Crystal record: Hf2NbVN4 (Cm)

The starting structure is that of NbN (Fm-3m), with 1/2 of the Nb replaced by Hf and 1/4 of the Nb replaced by V in one ordered arrangement.

Method
r2SCAN: meta-GGA DFT (our DFT code), gave the structure
HSE06: hybrid DFT (our DFT code), at the r2SCAN geometry
PBEsol: plane-wave DFT (our DFT code), relaxed for itself
PET-OMat-S: machine-learned potential, relaxed for itself

Computing times, on virtual CPUs of a shared Intel Xeon server
Method | k-points | One run
r2SCAN (our DFT code) | 12×12×7 | 60 s on 16 CPUs
r2SCAN (GPAW) | 12×12×7 | not given
PBEsol (our DFT code) | 12×12×7 | 50 s on 16 CPUs
r2SCAN+D3(BJ) (our DFT code) | 12×12×7 | 2.4 min on 2 CPUs
HSE06 (our DFT code) | 11×11×7 | 15 min on 16 CPUs
PET-OMat-S | n/a | under 1 s on 1 CPU
PBEsol+DMFT (w2dynamics) | 12×12×6 | not given
One run is the wall time to compute the 8-atom cell from scratch, at fixed geometry with those k-points, plus any analysis of its bands, orbitals and charges, which differs between methods. DMFT's k-points and times are for primitive cells, which can have fewer atoms, and one run covers its bands and all the iterations of its loop.

HSE06 tends to make a metal's bands too wide and its moments too large, so a GGA is often nearer to measurement. The density of states is a broadened average over interpolated bands, and can be 20% or more from the value at the Fermi level itself.

Structure
The crystal is monoclinic (Cm). Its primitive cell in POSCAR format:
Hf2NbVN4
1.0
5.1462 -1.5608 -0.058
5.1462 1.5608 -0.058
-0.9956 0 5.4368
N V Nb Hf
4 1 1 2
Direct
0.9979 0.9979 0.0024
0.5009 0.5009 0.4973
0.7543 0.7543 0.2632
0.2538 0.2538 0.7401
0.3468 0.3468 0.1106
0.6446 0.6446 0.8896
0.1196 0.1196 0.3584
0.882 0.882 0.6384

Properties
Property | r2SCAN | HSE06 | PBEsol | PET-OMat-S
Formation energy (eV/atom) | −1.552 | n/a | −1.526 | −1.431
Volume per atom (Å³) | 10.89 | n/a | 10.64 | 11.04
Bulk modulus (GPa) | n/a | n/a | n/a | 233
Density of states at E_F (states/eV per atom) | 0.22 | 0.15 | 0.27 | n/a

It has no band gap in r2SCAN, and the states at the Fermi level are mainly V d and Nb d. It has none in HSE06 either. Dynamical mean-field theory (PBEsol+DMFT in w2dynamics; U = 3.1 eV and J = 0.48 eV on Nb d; U = 5.8 eV and J = 0.64 eV on V d; a static U of 6 eV on N p) describes the paramagnet at 600 K. Such results depend on U and J, and some true Mott insulators stay metals. The paramagnet is a Fermi liquid. It has a mass enhancement of 1.5 and no large unscreened d moment.

Stability
At 0 K, PET-OMat-S finds no imaginary vibration in a supercell of 64 atoms.